Relaxed structures: Sc3InN4

Hydrostatic pressure was applied to Sc3InN4. The atoms and the lattice relaxed at each pressure.

Sc3InN4 (I4/mmm), at 6 GPa, relaxed in r2SCAN (VASP):
{"group": "I4/mmm", "cell": {"a": 4.506, "c": 9.038}, "sites": [["In", "2a", 0, 0, 0], ["N", "4c", 0, 0.5, 0], ["N", "4e", 0, 0, 0.2584], ["Sc", "2b", 0, 0, 0.5], ["Sc", "4d", 0, 0.5, 0.25]]}

Sc3InN4 (I4/mmm), at 6 GPa, relaxed in PBEsol (Quantum ESPRESSO):
{"group": "I4/mmm", "cell": {"a": 4.467, "c": 8.971}, "sites": [["In", "2a", 0, 0, 0], ["N", "4c", 0, 0.5, 0], ["N", "4e", 0, 0, 0.2595], ["Sc", "2b", 0, 0, 0.5], ["Sc", "4d", 0, 0.5, 0.25]]}
